Relaxed structures: Co2Ag3Cu

In Co2Ag3Cu, every Cu atom was replaced by Al or Ru. Each began in the structure of Co2Ag3Cu, and the atoms and the lattice relaxed within its symmetry.

Co2Ag3Cu (P2/m), spin-polarized, unstable to distortion according to a learned potential, relaxed in LDA (SIESTA):
{"group": "P2/m", "cell": {"a": 4.71, "b": 2.633, "c": 6.531, "beta": 93.8}, "sites": [["Ag", "1e", 0.5, 0.5, 0], ["Ag", "2m", 0.3292, 0, 0.3349], ["Co", "2n", 0.1451, 0.5, 0.6577], ["Cu", "1a", 0, 0, 0]]}

Co2Ag3Al (P2/m), spin-polarized, unstable to distortion according to a learned potential, relaxed in LDA (SIESTA):
{"group": "P2/m", "cell": {"a": 4.526, "b": 2.76, "c": 6.672, "beta": 101.55}, "sites": [["Ag", "1e", 0.5, 0.5, 0], ["Ag", "2m", 0.2971, 0, 0.6365], ["Al", "1a", 0, 0, 0], ["Co", "2n", 0.1768, 0.5, 0.2958]]}

Co2Ag3Ru (P2/m), spin-polarized, relaxed in LDA (SIESTA):
{"group": "P2/m", "cell": {"a": 4.732, "b": 2.669, "c": 6.569, "beta": 94.22}, "sites": [["Ag", "1e", 0.5, 0.5, 0], ["Ag", "2m", 0.316, 0, 0.6461], ["Co", "2n", 0.1562, 0.5, 0.3068], ["Ru", "1a", 0, 0, 0]]}

Co2Ag3Al (P2/m), held on the lattice of Co2Ag3Cu, spin-polarized, relaxed in PBEsol (VASP):
{"group": "P2/m", "cell": {"a": 4.757, "b": 2.655, "c": 6.612, "beta": 93.55}, "sites": [["Ag", "1e", 0.5, 0.5, 0], ["Ag", "2m", 0.3279, 0, 0.34], ["Al", "1a", 0, 0, 0], ["Co", "2n", 0.1489, 0.5, 0.6699]]}

Co2Ag3Al (P2/m), held on the lattice of Co2Ag3Cu, spin-polarized, relaxed in LDA (SIESTA):
{"group": "P2/m", "cell": {"a": 4.71, "b": 2.633, "c": 6.531, "beta": 93.78}, "sites": [["Ag", "1e", 0.5, 0.5, 0], ["Ag", "2m", 0.3269, 0, 0.3403], ["Al", "1a", 0, 0, 0], ["Co", "2n", 0.1484, 0.5, 0.6697]]}
